Relaxed structures: Fe5Al

In Fe5Al, the spins of the Fe atoms were started parallel, alternating in sign from one plane of Fe to the next, or absent. The atoms, the lattice and the sizes of the moments relaxed in each state.

Fe5Al (C2/m), spins ferromagnetic, relaxed in r2SCAN (VASP) (doubtful):
{"group": "C2/m", "cell": {"a": 8.855, "b": 2.937, "c": 5.824, "beta": 108.41}, "sites": [["Al", "2c", 0, 0, 0.5], ["Fe", "2a", 0, 0, 0], ["Fe", "4i", 0.1669, 0.5, 0.8387], ["Fe", "4i", 0.1746, 0.5, 0.3279]]}

Fe5Al (C2/m), no spin, relaxed in PBEsol (GPAW):
{"group": "C2/m", "cell": {"a": 8.118, "b": 2.503, "c": 6.872, "beta": 114.42}, "sites": [["Al", "2c", 0, 0, 0.5], ["Fe", "2a", 0, 0, 0], ["Fe", "4i", 0.1682, 0.5, 0.3217], ["Fe", "4i", 0.1727, 0.5, 0.8459]]}

Fe5Al (C2/m), no spin, relaxed in r2SCAN (VASP):
{"group": "C2/m", "cell": {"a": 8.101, "b": 2.501, "c": 6.835, "beta": 114.25}, "sites": [["Al", "2c", 0, 0, 0.5], ["Fe", "2a", 0, 0, 0], ["Fe", "4i", 0.1682, 0.5, 0.3209], ["Fe", "4i", 0.1729, 0.5, 0.8463]]}
